Relaxed structures: AlB2As3

In AlB2As3, every As atom was replaced by P or Sb. Each began in the structure of AlB2As3, and the atoms and the lattice relaxed within its symmetry.

AlB2As3 (P3m1), relaxed in rMS-RPBEl (VASP):
{"group": "P3m1", "cell": {"a": 3.598, "c": 9.056}, "sites": [["Al", "1a", 0, 0, 0.4194], ["As", "1a", 0, 0, 0.6937], ["As", "1b", "1/3", "2/3", 0.9981], ["As", "1c", "2/3", "1/3", 0.3008], ["B", "1b", "1/3", "2/3", 0.7678], ["B", "1c", "2/3", "1/3", 0.0702]]}

AlB2As3 (P3m1), relaxed in HSE06 (our DFT code):
{"group": "P3m1", "cell": {"a": 3.567, "c": 8.987}, "sites": [["Al", "1a", 0, 0, 0.4196], ["As", "1a", 0, 0, 0.694], ["As", "1b", "1/3", "2/3", 0.998], ["As", "1c", "2/3", "1/3", 0.3005], ["B", "1b", "1/3", "2/3", 0.7678], ["B", "1c", "2/3", "1/3", 0.0701]]}

AlB2P3 (P3m1), relaxed in LDA (GPAW):
{"group": "P3m1", "cell": {"a": 3.355, "c": 8.58}, "sites": [["Al", "1a", 0, 0, 0.4228], ["B", "1b", "1/3", "2/3", 0.7695], ["B", "1c", "2/3", "1/3", 0.0678], ["P", "1a", 0, 0, 0.6978], ["P", "1b", "1/3", "2/3", 0.9969], ["P", "1c", "2/3", "1/3", 0.2952]]}

AlB2P3 (P3m1), relaxed in rMS-RPBEl (VASP):
{"group": "P3m1", "cell": {"a": 3.42, "c": 8.653}, "sites": [["Al", "1a", 0, 0, 0.4204], ["B", "1b", "1/3", "2/3", 0.7693], ["B", "1c", "2/3", "1/3", 0.0688], ["P", "1a", 0, 0, 0.6964], ["P", "1b", "1/3", "2/3", 0.9974], ["P", "1c", "2/3", "1/3", 0.2977]]}

AlB2Sb3 (P3m1), relaxed in r2SCAN (our DFT code):
{"group": "P3m1", "cell": {"a": 3.908, "c": 9.833}, "sites": [["Al", "1a", 0, 0, 0.4203], ["B", "1b", "1/3", "2/3", 0.7666], ["B", "1c", "2/3", "1/3", 0.07], ["Sb", "1a", 0, 0, 0.6922], ["Sb", "1b", "1/3", "2/3", 0.9982], ["Sb", "1c", "2/3", "1/3", 0.3027]]}

AlB2Sb3 (P3m1), relaxed in PBEsol (our DFT code):
{"group": "P3m1", "cell": {"a": 3.862, "c": 9.851}, "sites": [["Al", "1a", 0, 0, 0.4232], ["B", "1b", "1/3", "2/3", 0.7672], ["B", "1c", "2/3", "1/3", 0.0688], ["Sb", "1a", 0, 0, 0.6939], ["Sb", "1b", "1/3", "2/3", 0.9976], ["Sb", "1c", "2/3", "1/3", 0.2994]]}

AlB2Sb3 (P3m1), relaxed in LDA (GPAW):
{"group": "P3m1", "cell": {"a": 3.823, "c": 9.766}, "sites": [["Al", "1a", 0, 0, 0.4235], ["B", "1b", "1/3", "2/3", 0.7673], ["B", "1c", "2/3", "1/3", 0.0688], ["Sb", "1a", 0, 0, 0.694], ["Sb", "1b", "1/3", "2/3", 0.9974], ["Sb", "1c", "2/3", "1/3", 0.299]]}

AlB2Sb3 (P3m1), relaxed in rMS-RPBEl (VASP):
{"group": "P3m1", "cell": {"a": 3.926, "c": 9.902}, "sites": [["Al", "1a", 0, 0, 0.4209], ["B", "1b", "1/3", "2/3", 0.7667], ["B", "1c", "2/3", "1/3", 0.0694], ["Sb", "1a", 0, 0, 0.6929], ["Sb", "1b", "1/3", "2/3", 0.9982], ["Sb", "1c", "2/3", "1/3", 0.3018]]}

AlB2Sb3 (P3m1), relaxed in HSE06 (our DFT code):
{"group": "P3m1", "cell": {"a": 3.888, "c": 9.807}, "sites": [["Al", "1a", 0, 0, 0.4207], ["B", "1b", "1/3", "2/3", 0.7667], ["B", "1c", "2/3", "1/3", 0.0696], ["Sb", "1a", 0, 0, 0.6929], ["Sb", "1b", "1/3", "2/3", 0.9982], ["Sb", "1c", "2/3", "1/3", 0.3019]]}

AlB2P3 (P3m1), held on the lattice of AlB2As3, relaxed in r2SCAN (our DFT code):
{"group": "P3m1", "cell": {"a": 3.58, "c": 8.991}, "sites": [["Al", "1a", 0, 0, 0.4148], ["B", "1b", "1/3", "2/3", 0.7711], ["B", "1c", "2/3", "1/3", 0.0716], ["P", "1a", 0, 0, 0.6954], ["P", "1b", "1/3", "2/3", 0.9972], ["P", "1c", "2/3", "1/3", 0.2999]]}

AlB2P3 (P3m1), held on the lattice of AlB2As3, relaxed in PBEsol (our DFT code):
{"group": "P3m1", "cell": {"a": 3.557, "c": 8.993}, "sites": [["Al", "1a", 0, 0, 0.4156], ["B", "1b", "1/3", "2/3", 0.7716], ["B", "1c", "2/3", "1/3", 0.0707], ["P", "1a", 0, 0, 0.6972], ["P", "1b", "1/3", "2/3", 0.9972], ["P", "1c", "2/3", "1/3", 0.2977]]}

AlB2P3 (P3m1), held on the lattice of AlB2As3, relaxed in LDA (GPAW):
{"group": "P3m1", "cell": {"a": 3.531, "c": 8.941}, "sites": [["Al", "1a", 0, 0, 0.4158], ["B", "1b", "1/3", "2/3", 0.7716], ["B", "1c", "2/3", "1/3", 0.0706], ["P", "1a", 0, 0, 0.6973], ["P", "1b", "1/3", "2/3", 0.9972], ["P", "1c", "2/3", "1/3", 0.2976]]}

AlB2P3 (P3m1), held on the lattice of AlB2As3, relaxed in rMS-RPBEl (VASP):
{"group": "P3m1", "cell": {"a": 3.598, "c": 9.056}, "sites": [["Al", "1a", 0, 0, 0.4145], ["B", "1b", "1/3", "2/3", 0.7714], ["B", "1c", "2/3", "1/3", 0.0715], ["P", "1a", 0, 0, 0.6958], ["P", "1b", "1/3", "2/3", 0.9973], ["P", "1c", "2/3", "1/3", 0.2995]]}

AlB2P3 (P3m1), held on the lattice of AlB2As3, relaxed in HSE06 (our DFT code):
{"group": "P3m1", "cell": {"a": 3.567, "c": 8.985}, "sites": [["Al", "1a", 0, 0, 0.4151], ["B", "1b", "1/3", "2/3", 0.7712], ["B", "1c", "2/3", "1/3", 0.071], ["P", "1a", 0, 0, 0.6962], ["P", "1b", "1/3", "2/3", 0.9973], ["P", "1c", "2/3", "1/3", 0.2991]]}
